Relaxed structures: UAl3

Films of UAl3 with (111) faces were cut to different thicknesses. Each has the bulk's composition, and bare surfaces. The in-plane lattice was held at the bulk's, and all atoms relaxed.

The (111) surface of UAl3 (Pm-3m), 4.9 Å film, spin-polarized, not the ground state, relaxed in PBEsol (our DFT code):
8
Lattice="5.9656 0 0 -2.9828 5.1663 0 0 0 15.4354" pbc="T T F"
Al 1.355 0.782 6.397
Al 4.611 0.782 6.397
Al 2.983 3.602 6.397
U 0 3.444 6.904
U 2.983 1.722 8.532
Al 0 1.564 9.038
Al -1.628 4.384 9.038
Al 1.628 4.384 9.038

The (111) surface of UAl3 (Pm-3m), 4.9 Å film, spin-polarized, not the ground state, relaxed in r2SCAN (VASP):
8
Lattice="6.0567 0 0 -3.0284 5.2453 0 0 0 15.4354" pbc="T T F"
Al 1.345 0.777 6.458
Al 4.711 0.777 6.458
Al 3.028 3.692 6.458
U 0 3.497 6.82
U 3.028 1.748 8.615
Al 0 1.553 8.978
Al -1.683 4.469 8.978
Al 1.683 4.469 8.978

The (111) surface of UAl3 (Pm-3m), 9.7 Å film, spin-polarized, not the ground state, relaxed in PBEsol (our DFT code) (doubtful):
16
Lattice="5.9656 0 0 -2.9828 5.1663 0 0 0 20.3063" pbc="T T F"
Al 1.397 0.807 6.564
Al 4.568 0.807 6.564
U 0 3.444 6.584
Al 2.983 3.553 6.564
U 2.983 1.722 8.86
Al 0 1.707 8.978
Al -1.505 4.313 8.978
Al 1.505 4.313 8.978
Al 2.983 0.015 11.329
Al 1.505 2.575 11.329
Al 4.461 2.575 11.329
U 0 0 11.447
Al 1.586 0.915 13.742
Al 4.38 0.915 13.742
Al 2.983 3.336 13.742
U 0 3.444 13.722

The (111) surface of UAl3 (Pm-3m), 9.7 Å film, spin-polarized, not the ground state, relaxed in r2SCAN (VASP) (doubtful):
16
Lattice="6.0567 0 0 -3.0284 5.2453 0 0 0 20.3063" pbc="T T F"
U 0 3.497 6.321
Al 1.407 0.813 6.565
Al 4.649 0.813 6.565
Al 3.028 3.62 6.565
Al 0 1.751 8.883
Al -1.512 4.37 8.883
Al 1.512 4.37 8.883
U 3.028 1.748 8.951
U 0 0 11.355
Al -1.512 2.624 11.424
Al 1.512 2.624 11.424
Al 0 5.243 11.424
Al 1.621 0.936 13.742
Al 4.436 0.936 13.742
Al 3.028 3.374 13.742
U 0 3.497 13.985

The (111) surface of UAl3 (Pm-3m), 12.2 Å film, spin-polarized, not the ground state, relaxed in r2SCAN (VASP) (doubtful):
20
Lattice="6.0567 0 0 -3.0284 5.2453 0 0 0 22.7417" pbc="T T F"
U 0 3.497 6.339
Al 1.414 0.816 6.546
Al 4.643 0.816 6.546
Al 3.028 3.613 6.546
U 3.028 1.748 8.925
Al 0 1.759 8.881
Al -1.505 4.366 8.881
Al 1.505 4.366 8.881
U 0 0 11.371
Al 3.028 0 11.371
Al -1.514 2.623 11.371
Al 1.514 2.623 11.371
U 0 3.497 13.816
Al 1.524 0.88 13.861
Al 4.533 0.88 13.861
Al 3.028 3.486 13.861
Al 0 1.633 16.196
Al -1.614 4.429 16.196
Al 1.614 4.429 16.196
U 3.028 1.748 16.402
